Relaxed structures from a DFT study of Br on Te's site in GeTe (R3m)

They can include metastable forms and reference structures, such as a clean host or a free molecule. Learned potentials proposed many of the starting structures, and made any amorphous part.

A periodic cell (BrGe25Te24, charge +1), relaxed in r2SCAN+rVV10 with forces of up to 0.10 eV/Å left:
50
Lattice="0 0 -10.8076 10.4285 6.0209 -3.6025 0 -12.0418 -3.6025" pbc="T T T"
Ge 8.227 -4.759 -14.578
Ge 10.413 -1.269 -14.474
Te 6.287 -5.992 -12.977
Te 4.179 -2.394 -12.955
Te 8.35 -2.396 -12.965
Te 0.016 -9.617 -12.95
Te 2.1 -6.009 -12.946
Te 6.267 1.212 -12.929
Te 8.348 4.817 -12.941
Ge 10.415 3.488 -10.97
Ge 4.145 -7.212 -10.863
Ge 2.073 -3.637 -10.85
Ge 4.16 -0.014 -10.866
Ge 8.305 -0.008 -10.86
Ge 6.296 3.635 -10.882
Ge 8.308 -7.239 -10.833
Ge 6.263 -3.636 -10.822
Ge 10.399 -3.578 -10.811
Te 2.123 -8.429 -9.372
Te 6.293 -8.407 -9.352
Te 8.379 2.424 -9.368
Te 0.013 -4.809 -9.338
Te 4.197 -4.809 -9.335
Te 8.355 -4.811 -9.308
Te 2.106 -1.199 -9.345
Te 6.278 -1.196 -9.338
Te 4.186 2.416 -9.33
Ge 2.216 1.28 -7.404
Ge 2.086 -6.039 -7.259
Ge 6.23 -6.05 -7.261
Ge 4.108 -2.392 -7.275
Ge 6.26 1.173 -7.258
Ge 8.316 -2.412 -7.247
Ge 10.41 1.225 -7.221
Br 0.054 0.029 -5.919
Te 2.1 -3.606 -5.761
Te 4.195 0.028 -5.773
Te 0.021 -7.223 -5.746
Te 4.18 -7.219 -5.726
Te 6.274 -3.607 -5.734
Te 8.369 0.015 -5.732
Ge 2.064 -8.435 -3.667
Ge 4.14 -4.846 -3.662
Ge 6.237 -1.195 -3.657
Ge 8.306 2.398 -3.661
Ge 2.097 -1.242 -3.61
Ge 4.133 2.387 -3.619
Ge 10.404 6.007 -3.639
Te 0.01 -2.396 -2.107
Te 2.101 1.212 -2.112

A periodic cell (BrGe25Te24, net moment 1 μB), relaxed in r2SCAN+rVV10:
50
Lattice="0 0 -10.8076 10.4285 6.0209 -3.6025 0 -12.0418 -3.6025" pbc="T T T"
Te 8.322 -7.235 -16.507
Ge 8.233 -4.762 -14.573
Te 2.112 -6.001 -12.957
Te 6.284 -6.01 -12.977
Te 4.18 -2.378 -12.972
Te 8.371 -2.398 -12.972
Te 0.037 -9.621 -12.946
Te 4.15 -9.644 -12.88
Te 6.274 1.222 -12.936
Ge 2.242 -10.746 -11.048
Ge 10.417 3.501 -10.966
Ge 6.306 3.64 -10.964
Ge 0.002 -7.274 -10.882
Ge 4.163 -7.213 -10.876
Ge 2.084 -3.616 -10.856
Ge 10.425 -3.594 -10.863
Ge 4.172 0.024 -10.889
Ge 8.316 0.006 -10.871
Ge 6.276 -3.634 -10.843
Te 2.12 -8.426 -9.364
Te 8.364 2.429 -9.371
Br 10.346 5.968 -9.412
Te 0.022 -4.79 -9.344
Te 4.209 -4.801 -9.341
Te 8.366 -4.811 -9.321
Te 2.116 -1.181 -9.342
Te 6.287 -1.19 -9.35
Ge 4.159 -9.639 -7.261
Ge 6.267 -6.05 -7.293
Ge 2.095 -6.039 -7.276
Ge 4.125 -2.376 -7.282
Ge 8.336 -2.412 -7.252
Ge 6.265 1.191 -7.275
Ge 8.329 4.808 -7.273
Ge 10.419 1.235 -7.244
Te 0.029 -7.236 -5.765
Te 2.108 -3.591 -5.765
Te 4.192 0.028 -5.76
Te 4.193 -7.219 -5.732
Te 6.291 -3.609 -5.739
Te 8.376 0.024 -5.742
Te 6.282 3.627 -5.727
Ge 2.103 -8.438 -3.687
Ge 4.159 -4.84 -3.67
Ge 2.101 -1.215 -3.655
Ge 6.247 -1.184 -3.677
Ge 8.324 2.433 -3.69
Ge 10.427 6.02 -3.679
Te 0.017 -2.394 -2.114
Te 2.098 1.212 -2.097

A periodic cell (BrGe25Te24, charge -1), relaxed in r2SCAN+rVV10 with forces of up to 0.11 eV/Å left:
50
Lattice="0 0 -10.8076 10.4285 6.0209 -3.6025 0 -12.0418 -3.6025" pbc="T T T"
Te 8.311 -7.227 -16.517
Ge 8.151 -4.725 -14.622
Ge 10.418 -1.345 -14.472
Ge 6.274 -1.271 -14.438
Te 4.212 -9.586 -12.957
Te 0.01 -9.61 -12.921
Te 2.094 -6.007 -12.9
Te 6.33 -5.988 -12.916
Te 8.38 -2.468 -12.897
Te 4.198 -2.407 -12.907
Te 6.259 1.213 -12.889
Ge 10.146 -4.47 -10.974
Ge 10.423 3.394 -11.046
Ge 6.34 3.658 -10.96
Ge 2.036 -3.668 -10.875
Ge 4.124 0.01 -10.921
Ge 4.07 -7.307 -10.817
Ge 8.719 -6.755 -10.817
Ge 6.17 -3.654 -10.755
Ge 8.328 0.039 -10.791
Te 8.405 2.488 -9.351
Te 2.063 -8.482 -9.321
Te -0.001 -4.841 -9.342
Te 4.126 -4.82 -9.294
Te 2.121 -1.18 -9.347
Te 6.244 -1.14 -9.296
Te 6.196 -8.426 -9.183
Te 10.407 -1.181 -9.243
Te 8.143 -4.782 -9.003
Ge 2.26 1.272 -7.538
Ge 10.401 1.066 -7.356
Ge 4.095 -2.409 -7.292
Ge 1.989 -6.08 -7.166
Ge 6.192 -6.115 -7.242
Ge 8.302 -2.362 -7.185
Ge 6.224 1.177 -7.21
Br 0.211 0.027 -6.234
Te 4.184 0.029 -5.762
Te 2.006 -10.851 -5.666
Te 2.083 -3.585 -5.732
Te 6.219 -3.585 -5.673
Te 8.347 0.048 -5.703
Te 4.106 -7.266 -5.639
Te 10.419 3.648 -5.647
Ge 4.303 2.462 -3.784
Ge 2.072 -8.446 -3.712
Ge 4.187 -4.881 -3.635
Ge 8.256 2.421 -3.649
Ge 2.04 -1.259 -3.503
Ge 0.065 -0.009 -0.166

A periodic cell (BrGe50Te49, charge +1), relaxed in r2SCAN+rVV10:
100
Lattice="10.4285 -6.0209 -7.205 0 12.0418 -7.205 10.4285 6.0209 7.205" pbc="T T T"
Ge 10.441 3.419 -11.012
Ge 12.664 7.247 -10.976
Ge 8.185 7.266 -10.998
Br 10.446 6.147 -9.598
Te 10.434 -1.15 -9.386
Te 8.363 2.469 -9.43
Te 12.506 2.467 -9.431
Te 6.246 6.095 -9.424
Te 14.62 6.091 -9.414
Te 4.172 9.697 -9.385
Te 8.339 9.686 -9.409
Te 12.526 9.681 -9.401
Te 16.7 9.696 -9.382
Ge 10.441 1.17 -7.262
Ge 8.357 4.794 -7.275
Ge 12.522 4.795 -7.277
Ge 4.19 11.976 -7.271
Ge 16.691 11.974 -7.275
Ge 6.286 8.384 -7.248
Ge 10.442 8.437 -7.202
Ge 14.599 8.385 -7.243
Te 10.433 -3.546 -5.811
Te 8.355 0.068 -5.791
Te 12.516 0.068 -5.791
Te 6.293 3.69 -5.809
Te 10.432 3.684 -5.793
Te 14.572 3.69 -5.805
Te 4.188 7.285 -5.781
Te 8.344 7.293 -5.754
Te 12.525 7.294 -5.752
Te 16.682 7.286 -5.777
Te 2.095 10.904 -5.79
Te 6.271 10.897 -5.787
Te 10.433 10.881 -5.807
Te 14.598 10.902 -5.788
Te 18.77 10.904 -5.789
Ge 10.441 -1.26 -3.674
Ge 12.524 2.349 -3.659
Ge 8.354 2.353 -3.664
Ge 2.104 5.958 -3.66
Ge 6.273 5.977 -3.656
Ge 14.609 5.974 -3.654
Ge 18.774 5.958 -3.659
Ge 4.187 9.58 -3.68
Ge 16.692 9.58 -3.682
Ge 6.303 13.197 -3.655
Ge 14.572 13.198 -3.656
Ge 6.261 -1.227 -3.647
Ge 14.617 -1.235 -3.642
Ge 4.185 2.369 -3.647
Ge 16.696 2.369 -3.647
Ge 10.439 5.951 -3.633
Ge 8.345 9.577 -3.643
Ge 12.536 9.578 -3.644
Ge 10.441 13.216 -3.607
Te 10.431 1.248 -2.188
Te 2.099 1.263 -2.177
Te 6.259 1.269 -2.174
Te 14.61 1.266 -2.175
Te 18.778 1.263 -2.177
Te 4.181 4.872 -2.174
Te 8.341 4.861 -2.165
Te 12.531 4.86 -2.159
Te 16.691 4.87 -2.176
Te 6.257 8.489 -2.177
Te 10.433 8.481 -2.165
Te 14.612 8.489 -2.177
Te 8.353 12.099 -2.153
Te 12.517 12.1 -2.153
Te 10.435 15.714 -2.178
Ge 8.342 -0.054 -0.068
Ge 12.539 -0.054 -0.07
Ge 2.091 3.58 -0.069
Ge 10.437 3.557 -0.065
Ge 18.788 3.581 -0.068
Ge 4.176 7.173 -0.061
Ge 8.356 7.159 -0.059
Ge 12.522 7.161 -0.059
Ge 16.707 7.175 -0.063
Ge 10.445 10.721 -0.064
Ge 6.279 10.791 -0.051
Ge 14.603 10.792 -0.06
Ge 6.297 3.579 -0.027
Ge 14.568 3.583 -0.031
Ge 8.332 14.401 -0.043
Ge 12.546 14.403 -0.042
Te 4.146 2.456 1.441
Te 8.356 2.454 1.418
Te 12.509 2.458 1.417
Te 16.722 2.457 1.44
Te 6.256 6.081 1.417
Te 10.434 6.07 1.414
Te 14.612 6.084 1.414
Te 8.347 9.676 1.418
Te 12.53 9.676 1.414
Te 10.432 13.304 1.432
Ge 10.442 8.378 3.549
Ge 8.355 4.772 3.55
Ge 12.53 4.772 3.551
Ge 10.438 5.981 7.153

A periodic cell (BrGe50Te49, charge -1), relaxed in r2SCAN+rVV10:
100
Lattice="10.4285 -6.0209 -7.205 0 12.0418 -7.205 10.4285 6.0209 7.205" pbc="T T T"
Ge 10.45 3.356 -11.102
Ge 12.73 7.24 -11.13
Ge 8.131 7.261 -11.077
Br 10.564 6.109 -10.065
Te 10.421 -1.13 -9.354
Te 8.415 2.522 -9.418
Te 12.489 2.475 -9.437
Te 6.279 6.068 -9.401
Te 14.588 6.075 -9.421
Te 8.361 9.625 -9.361
Te 12.502 9.621 -9.374
Te 4.188 9.678 -9.359
Te 16.663 9.68 -9.362
Ge 10.344 7.531 -7.368
Ge 8.963 5.251 -7.304
Ge 16.68 11.937 -7.285
Ge 10.428 1.156 -7.24
Ge 12.438 4.816 -7.159
Ge 14.561 8.346 -7.234
Ge 6.284 8.354 -7.188
Ge 8.418 11.964 -7.207
Ge 12.474 11.957 -7.206
Te 2.137 10.889 -5.853
Te 10.446 -3.555 -5.821
Te 8.351 0.061 -5.761
Te 12.511 0.055 -5.773
Te 14.599 3.657 -5.761
Te 4.176 7.259 -5.759
Te 16.668 7.271 -5.769
Te 6.274 10.891 -5.775
Te 14.588 10.872 -5.762
Te 18.773 10.898 -5.819
Te 6.259 3.659 -5.698
Te 10.458 3.669 -5.659
Te 12.529 7.234 -5.693
Te 10.432 10.877 -5.719
Te 8.248 7.307 -5.545
Ge 4.319 2.418 -3.76
Ge 6.269 5.915 -3.662
Ge 14.626 5.948 -3.65
Ge 4.187 9.564 -3.675
Ge 16.717 9.581 -3.665
Ge 10.447 13.084 -3.743
Ge 14.612 13.149 -3.651
Ge 6.307 -1.282 -3.627
Ge 10.441 -1.323 -3.647
Ge 14.552 -1.275 -3.635
Ge 8.37 2.326 -3.638
Ge 12.536 2.327 -3.62
Ge 16.666 2.376 -3.639
Ge 10.441 5.917 -3.597
Ge 2.103 5.966 -3.614
Ge 18.779 6.027 -3.618
Ge 8.357 9.598 -3.581
Ge 12.543 9.558 -3.613
Ge 6.272 13.17 -3.641
Te 10.446 1.224 -2.152
Te 2.098 1.27 -2.168
Te 6.271 1.255 -2.171
Te 14.642 8.478 -2.156
Te 8.352 12.111 -2.154
Te 12.515 12.072 -2.178
Te 14.608 1.24 -2.143
Te 18.75 1.266 -2.145
Te 8.336 4.844 -2.144
Te 12.541 4.847 -2.142
Te 4.161 4.853 -2.136
Te 16.7 4.885 -2.147
Te 6.233 8.48 -2.148
Te 10.442 8.464 -2.134
Te 10.424 15.706 -2.149
Ge 4.229 -0.068 -0.119
Ge 2.106 3.565 -0.101
Ge 6.322 3.579 -0.087
Ge 14.555 3.566 -0.054
Ge 18.801 3.557 -0.062
Ge 10.432 10.682 -0.072
Ge 8.327 14.39 -0.052
Ge 12.556 14.356 -0.084
Ge 10.444 3.538 -0.043
Ge 4.189 7.165 -0.042
Ge 8.343 7.173 -0.02
Ge 12.523 7.153 -0.008
Ge 16.685 7.203 0.006
Ge 14.645 10.713 0.023
Ge 6.259 10.756 -0.047
Te 4.208 2.479 1.381
Te 8.355 2.47 1.431
Te 12.518 2.463 1.443
Te 16.69 2.458 1.432
Te 6.249 6.074 1.438
Te 8.333 9.673 1.434
Te 12.5 9.655 1.449
Te 10.435 13.247 1.392
Te 10.427 6.073 1.456
Te 14.617 6.06 1.452
Ge 8.35 4.761 3.603
Ge 12.511 4.783 3.613
Ge 10.448 8.352 3.59
Ge 10.477 5.955 7.057

A periodic cell (BrGe50Te49, net moment 1 μB), relaxed in r2SCAN+rVV10:
100
Lattice="10.4285 -6.0209 -7.205 0 12.0418 -7.205 10.4285 6.0209 7.205" pbc="T T T"
Ge 10.433 3.434 -10.993
Ge 8.211 7.239 -10.995
Ge 12.66 7.237 -10.988
Br 10.444 6.104 -9.467
Te 10.426 -1.142 -9.381
Te 8.352 2.473 -9.418
Te 12.501 2.471 -9.421
Te 6.249 6.089 -9.416
Te 14.614 6.087 -9.415
Te 4.17 9.696 -9.378
Te 8.343 9.681 -9.396
Te 12.517 9.684 -9.396
Te 16.688 9.697 -9.379
Ge 10.433 1.163 -7.271
Ge 8.354 4.792 -7.296
Ge 12.507 4.796 -7.304
Ge 6.281 8.37 -7.258
Ge 14.589 8.371 -7.256
Ge 8.339 11.977 -7.278
Ge 12.528 11.98 -7.274
Ge 10.433 8.415 -7.226
Te 10.426 -3.554 -5.779
Te 8.349 0.063 -5.791
Te 12.505 0.062 -5.792
Te 6.285 3.676 -5.776
Te 10.428 3.69 -5.798
Te 14.571 3.676 -5.779
Te 4.181 7.285 -5.782
Te 8.339 7.285 -5.753
Te 12.517 7.286 -5.753
Te 16.677 7.285 -5.78
Te 2.088 10.917 -5.777
Te 6.258 10.896 -5.785
Te 10.427 10.876 -5.799
Te 14.597 10.895 -5.784
Te 18.762 10.919 -5.779
Ge 10.436 -1.262 -3.663
Ge 8.354 2.346 -3.661
Ge 12.515 2.348 -3.663
Ge 4.19 2.37 -3.66
Ge 16.674 2.378 -3.659
Ge 2.092 5.957 -3.652
Ge 6.255 5.957 -3.657
Ge 14.611 5.951 -3.664
Ge 18.772 5.96 -3.652
Ge 4.175 9.573 -3.685
Ge 16.692 9.574 -3.683
Ge 6.288 13.19 -3.657
Ge 14.586 13.191 -3.654
Ge 6.266 -1.243 -3.641
Ge 14.608 -1.24 -3.643
Ge 10.437 5.931 -3.649
Ge 8.343 9.572 -3.638
Ge 12.528 9.574 -3.638
Ge 10.436 13.21 -3.62
Te 2.088 1.268 -2.176
Te 6.249 1.268 -2.17
Te 10.429 1.256 -2.178
Te 14.605 1.271 -2.17
Te 18.766 1.268 -2.175
Te 4.166 4.867 -2.164
Te 8.329 4.86 -2.166
Te 12.528 4.857 -2.164
Te 16.686 4.868 -2.163
Te 6.246 8.489 -2.177
Te 10.428 8.475 -2.165
Te 14.608 8.489 -2.178
Te 8.345 12.108 -2.154
Te 12.512 12.109 -2.152
Te 10.429 15.72 -2.182
Ge 4.184 -0.059 -0.076
Ge 16.682 -0.058 -0.077
Ge 2.086 3.56 -0.067
Ge 6.279 3.571 -0.06
Ge 10.437 3.555 -0.057
Ge 14.596 3.57 -0.062
Ge 18.779 3.555 -0.065
Ge 4.173 7.166 -0.062
Ge 8.348 7.161 -0.055
Ge 12.525 7.16 -0.053
Ge 16.697 7.171 -0.059
Ge 10.437 10.718 -0.079
Ge 6.256 10.768 -0.051
Ge 14.615 10.768 -0.056
Ge 8.333 14.404 -0.041
Ge 12.534 14.405 -0.039
Te 8.341 2.462 1.416
Te 12.518 2.464 1.415
Te 6.247 6.077 1.419
Te 10.429 6.078 1.428
Te 14.612 6.075 1.422
Te 8.337 9.68 1.416
Te 12.524 9.678 1.415
Te 10.428 13.306 1.444
Te 16.724 2.446 1.463
Te 4.135 2.451 1.454
Ge 8.346 4.769 3.551
Ge 12.524 4.769 3.55
Ge 10.432 8.37 3.557
Ge 10.431 5.991 7.149

A periodic cell (BrGe50Te49, charge +1), relaxed in r2SCAN+rVV10:
100
Lattice="10.4285 -6.0209 -7.205 0 12.0418 -7.205 10.4285 6.0209 7.205" pbc="T T T"
Ge 10.438 3.41 -11.018
Ge 8.218 7.306 -10.972
Ge 12.645 7.301 -10.963
Br 10.445 6.065 -9.591
Te 10.437 -1.203 -9.392
Te 8.362 2.404 -9.432
Te 12.514 2.403 -9.431
Te 6.265 6.037 -9.416
Te 14.611 6.035 -9.414
Te 4.173 9.648 -9.391
Te 8.342 9.638 -9.416
Te 12.529 9.638 -9.412
Te 16.698 9.646 -9.391
Ge 10.435 1.224 -7.254
Ge 8.338 4.82 -7.254
Ge 12.536 4.82 -7.253
Ge 6.274 8.43 -7.25
Ge 14.599 8.431 -7.247
Ge 10.436 8.457 -7.248
Te 10.437 -3.6 -5.8
Te 8.354 0.016 -5.793
Te 12.519 0.017 -5.792
Te 6.284 3.631 -5.808
Te 10.436 3.623 -5.777
Te 14.592 3.632 -5.809
Te 4.184 7.229 -5.791
Te 8.348 7.237 -5.775
Te 12.525 7.237 -5.774
Te 16.692 7.23 -5.788
Te 2.099 10.846 -5.798
Te 6.268 10.843 -5.79
Te 10.438 10.83 -5.798
Te 14.606 10.845 -5.788
Te 18.778 10.847 -5.797
Ge 10.437 -1.202 -3.666
Ge 8.357 2.404 -3.651
Ge 12.515 2.406 -3.651
Ge 2.108 6.001 -3.651
Ge 18.765 5.999 -3.651
Ge 4.179 9.638 -3.671
Ge 16.695 9.638 -3.672
Ge 6.256 -1.182 -3.648
Ge 14.614 -1.184 -3.648
Ge 4.177 2.409 -3.632
Ge 16.694 2.408 -3.632
Ge 6.265 6.033 -3.65
Ge 10.439 6.015 -3.631
Ge 14.607 6.033 -3.648
Ge 8.341 9.642 -3.645
Ge 12.531 9.642 -3.643
Ge 6.284 13.249 -3.647
Ge 10.435 13.265 -3.625
Ge 14.588 13.253 -3.647
Te 2.094 1.217 -2.184
Te 6.263 1.215 -2.18
Te 10.438 1.206 -2.189
Te 14.609 1.215 -2.18
Te 18.779 1.219 -2.185
Te 4.182 4.821 -2.18
Te 8.346 4.82 -2.177
Te 12.53 4.817 -2.17
Te 16.692 4.82 -2.18
Te 6.257 8.444 -2.191
Te 14.618 8.444 -2.19
Te 10.437 8.451 -2.171
Te 8.355 12.057 -2.175
Te 12.519 12.06 -2.175
Te 10.441 15.671 -2.178
Ge 4.185 -0.009 -0.055
Ge 12.532 0.011 -0.051
Ge 16.69 -0.009 -0.055
Ge 2.083 3.629 -0.054
Ge 10.434 3.619 -0.053
Ge 18.792 3.631 -0.055
Ge 4.175 7.219 -0.058
Ge 8.348 7.221 -0.057
Ge 12.523 7.221 -0.056
Ge 16.701 7.221 -0.06
Ge 6.273 10.849 -0.056
Ge 10.437 10.763 -0.051
Ge 14.604 10.85 -0.058
Ge 8.334 14.46 -0.052
Ge 12.541 14.46 -0.052
Ge 8.342 0.01 -0.05
Ge 6.294 3.633 -0.037
Ge 14.576 3.637 -0.036
Te 4.157 2.403 1.43
Te 8.353 2.415 1.419
Te 12.52 2.416 1.418
Te 16.718 2.407 1.431
Te 6.262 6.032 1.415
Te 10.435 6.028 1.405
Te 14.615 6.037 1.413
Te 8.345 9.629 1.412
Te 12.532 9.63 1.41
Te 10.439 13.27 1.428
Ge 8.353 4.827 3.563
Ge 12.523 4.829 3.558
Ge 10.438 8.437 3.557
Ge 10.438 6.026 7.158

A periodic cell (BrGe50Te49, charge -1), relaxed in r2SCAN+rVV10:
100
Lattice="10.4285 -6.0209 -7.205 0 12.0418 -7.205 10.4285 6.0209 7.205" pbc="T T T"
Ge 10.437 3.367 -11.103
Ge 8.17 7.318 -11.07
Ge 12.697 7.311 -11.088
Br 10.538 5.981 -10.068
Te 10.428 -1.19 -9.363
Te 8.392 2.447 -9.405
Te 12.496 2.41 -9.43
Te 6.32 6.026 -9.392
Te 14.584 6.024 -9.423
Te 4.188 9.621 -9.363
Te 8.363 9.565 -9.388
Te 12.499 9.562 -9.393
Te 16.667 9.624 -9.365
Ge 8.996 5.311 -7.327
Ge 10.335 7.621 -7.325
Ge 6.247 1.247 -7.189
Ge 10.428 1.233 -7.225
Ge 4.224 4.748 -7.193
Ge 12.463 4.851 -7.15
Ge 6.263 8.421 -7.19
Ge 14.581 8.415 -7.223
Ge 8.418 12.025 -7.186
Ge 12.466 12.024 -7.188
Te 10.441 -3.611 -5.836
Te 8.351 0.014 -5.77
Te 12.513 0.011 -5.779
Te 14.611 3.605 -5.777
Te 4.167 7.202 -5.776
Te 16.681 7.21 -5.783
Te 2.118 10.818 -5.849
Te 6.269 10.844 -5.771
Te 14.592 10.824 -5.768
Te 18.781 10.826 -5.832
Te 6.268 3.607 -5.717
Te 10.462 3.621 -5.685
Te 12.53 7.197 -5.681
Te 10.435 10.838 -5.702
Te 8.248 7.286 -5.542
Ge 4.317 2.455 -3.755
Ge 10.453 13.096 -3.754
Ge 10.435 -1.268 -3.654
Ge 4.185 9.619 -3.665
Ge 16.724 9.644 -3.66
Ge 6.301 -1.234 -3.618
Ge 14.552 -1.236 -3.625
Ge 8.361 2.378 -3.628
Ge 12.528 2.381 -3.62
Ge 16.66 2.411 -3.634
Ge 2.112 6.007 -3.627
Ge 6.258 5.982 -3.623
Ge 10.432 6.002 -3.604
Ge 14.621 6.011 -3.625
Ge 18.762 6.058 -3.626
Ge 12.537 9.632 -3.618
Ge 8.359 9.654 -3.605
Ge 6.266 13.229 -3.624
Ge 14.641 13.214 -3.616
Te 2.099 1.217 -2.165
Te 6.278 1.19 -2.177
Te 10.443 1.154 -2.168
Te 14.599 1.182 -2.155
Te 18.753 1.212 -2.152
Te 4.169 4.792 -2.158
Te 12.53 4.803 -2.156
Te 16.696 4.817 -2.158
Te 6.246 8.427 -2.162
Te 14.64 8.43 -2.168
Te 12.531 12.034 -2.171
Te 8.354 12.066 -2.152
Te 10.426 15.644 -2.16
Te 8.348 4.796 -2.149
Te 10.441 8.434 -2.144
Ge 4.205 -0.018 -0.089
Ge 16.681 -0.037 -0.058
Ge 2.087 3.627 -0.081
Ge 6.319 3.634 -0.059
Ge 14.557 3.63 -0.053
Ge 18.794 3.63 -0.059
Ge 10.435 10.733 -0.068
Ge 8.33 14.437 -0.077
Ge 12.536 14.42 -0.084
Ge 10.445 3.6 -0.02
Ge 4.188 7.22 -0.042
Ge 8.338 7.208 -0.03
Ge 12.528 7.198 -0.016
Ge 6.269 10.811 -0.047
Te 4.203 2.421 1.385
Te 8.358 2.418 1.439
Te 12.523 2.408 1.446
Te 16.683 2.404 1.409
Te 6.261 6.017 1.427
Te 10.431 6.007 1.444
Te 14.605 6.002 1.445
Te 8.344 9.614 1.424
Te 12.509 9.601 1.435
Te 10.43 13.204 1.388
Ge 8.362 4.806 3.607
Ge 12.498 4.826 3.612
Ge 10.445 8.42 3.607
Ge 10.478 5.986 7.048

A periodic cell (BrGe25Te24, charge -1), relaxed in r2SCAN+rVV10:
50
Lattice="0 0 -10.8076 10.4285 6.0209 -3.6025 0 -12.0418 -3.6025" pbc="T T T"
Te 10.409 -3.646 -16.486
Ge 8.203 -4.804 -14.562
Ge 10.393 -1.317 -14.468
Te 6.218 -6.057 -12.906
Br 10.26 -6.098 -12.919
Te 2.061 -6.031 -12.922
Te 4.129 -2.402 -12.944
Te 8.323 -2.435 -12.937
Te 6.205 1.195 -12.89
Te 10.401 1.208 -12.916
Te 8.255 4.762 -12.838
Ge 10.373 3.45 -10.986
Ge 6.253 3.607 -10.961
Ge 4.147 -7.251 -10.886
Ge 10.405 -3.613 -10.855
Ge 4.119 0.01 -10.886
Ge 6.245 -3.685 -10.823
Ge 2.037 -3.642 -10.836
Ge 8.262 -0.017 -10.835
Te 2.065 -8.464 -9.31
Te 8.313 -4.856 -9.285
Te 4.157 -4.838 -9.313
Te 2.048 -1.208 -9.283
Te 6.232 -1.219 -9.315
Te 10.415 -1.237 -9.335
Te 8.291 2.396 -9.304
Te 4.066 2.341 -9.214
Ge 2.14 1.23 -7.403
Ge 2.062 -6.079 -7.263
Ge 6.241 -6.101 -7.283
Ge 4.071 -2.399 -7.256
Ge 6.233 1.18 -7.285
Ge 8.267 4.768 -7.283
Ge 8.294 -2.444 -7.231
Ge 10.36 1.218 -7.224
Te 4.139 -7.267 -5.686
Te 2.052 -3.618 -5.73
Te 6.247 -3.639 -5.711
Te 4.135 -0.005 -5.706
Te 8.317 -0.004 -5.706
Te 6.211 3.581 -5.662
Te 10.379 3.605 -5.684
Ge 2.077 -8.487 -3.679
Ge 2.074 -1.224 -3.653
Ge 6.196 -1.203 -3.663
Ge 4.142 2.385 -3.691
Ge 8.274 2.429 -3.678
Ge 10.417 5.998 -3.706
Ge 4.119 -4.881 -3.638
Te 2.043 1.18 -2.025

A periodic cell (BrGe25Te24, net moment 1 μB), relaxed in HSE06:
50
Lattice="0 0 -10.8076 10.4285 6.0209 -3.6025 0 -12.0418 -3.6025" pbc="T T T"
Ge 6.307 -8.399 -14.563
Ge 8.225 -4.765 -14.565
Te 0.039 -9.619 -12.96
Te 2.114 -6.004 -12.958
Te 6.275 -6.006 -12.99
Te 4.182 -2.38 -12.979
Te 8.362 -2.396 -12.978
Te 4.142 -9.648 -12.88
Te 6.276 1.227 -12.944
Te 8.321 4.801 -12.914
Ge 2.24 -10.745 -11.041
Ge 10.414 3.493 -10.955
Ge 0.005 -7.283 -10.875
Ge 4.167 -7.211 -10.861
Ge 2.085 -3.611 -10.853
Ge 10.426 -3.594 -10.853
Ge 4.177 0.02 -10.879
Ge 8.315 0.001 -10.867
Ge 6.275 -3.632 -10.834
Te 2.127 -8.419 -9.371
Te 0.021 -4.787 -9.352
Te 2.115 -1.176 -9.357
Te 6.288 -1.189 -9.353
Te 8.362 2.418 -9.386
Br 10.332 5.961 -9.408
Te 6.286 -8.411 -9.336
Te 4.206 -4.801 -9.349
Te 8.361 -4.816 -9.33
Ge 6.268 -6.052 -7.284
Ge 2.1 -6.039 -7.269
Ge 10.421 -6.021 -7.272
Ge 4.12 -2.373 -7.276
Ge 8.345 -2.41 -7.252
Ge 6.267 1.194 -7.258
Ge 8.328 4.809 -7.274
Ge 10.423 1.231 -7.232
Te 0.029 -7.23 -5.777
Te 2.105 -3.599 -5.772
Te 4.199 0.031 -5.771
Te 4.197 -7.22 -5.74
Te 6.294 -3.607 -5.748
Te 8.375 0.018 -5.747
Ge 2.103 -8.435 -3.676
Ge 4.157 -4.837 -3.663
Ge 6.246 -1.179 -3.668
Ge 8.321 2.433 -3.685
Ge 2.104 -1.216 -3.65
Ge 4.167 2.406 -3.649
Te 0.012 -2.391 -2.125
Te 2.107 1.214 -2.101

A periodic cell (BrGe25Te24, net moment 1 μB), relaxed in DD-RSH-CAM:
50
Lattice="0 0 -10.8076 10.4285 6.0209 -3.6025 0 -12.0418 -3.6025" pbc="T T T"
Te 8.318 -7.236 -16.502
Ge 8.231 -4.762 -14.577
Te 2.111 -5.999 -12.95
Te 6.28 -6.013 -12.969
Te 4.179 -2.378 -12.964
Te 8.373 -2.398 -12.965
Te 0.037 -9.624 -12.941
Te 6.27 1.218 -12.93
Ge 10.419 3.502 -10.971
Ge 6.305 3.641 -10.971
Ge 0.003 -7.274 -10.891
Ge 4.164 -7.209 -10.881
Ge 2.084 -3.615 -10.862
Ge 6.276 -3.635 -10.851
Ge 4.172 0.026 -10.898
Ge 8.318 0.005 -10.879
Te 2.119 -8.425 -9.36
Te 8.36 2.427 -9.368
Br 10.344 5.968 -9.405
Te 0.021 -4.791 -9.338
Te 4.205 -4.799 -9.333
Te 8.365 -4.808 -9.316
Te 2.117 -1.18 -9.337
Te 6.285 -1.191 -9.347
Te 4.149 2.395 -9.27
Ge 2.244 1.294 -7.45
Ge 0 -9.615 -7.269
Ge 4.161 -9.635 -7.268
Ge 2.095 -6.039 -7.281
Ge 6.265 -6.048 -7.3
Ge 4.126 -2.371 -7.288
Ge 8.338 -2.406 -7.257
Ge 6.267 1.191 -7.282
Ge 10.417 1.231 -7.25
Ge 8.332 4.807 -7.279
Te 0.027 -7.239 -5.758
Te 2.109 -3.594 -5.757
Te 4.192 0.028 -5.752
Te 4.192 -7.219 -5.724
Te 6.288 -3.609 -5.735
Te 8.371 0.024 -5.731
Te 6.282 3.626 -5.722
Ge 2.107 -8.436 -3.69
Ge 4.162 -4.837 -3.672
Ge 2.105 -1.216 -3.662
Ge 6.25 -1.186 -3.681
Ge 8.325 2.431 -3.694
Te 0.02 -2.399 -2.109
Te 2.097 1.212 -2.093
Ge 0.002 -0.002 -0.086
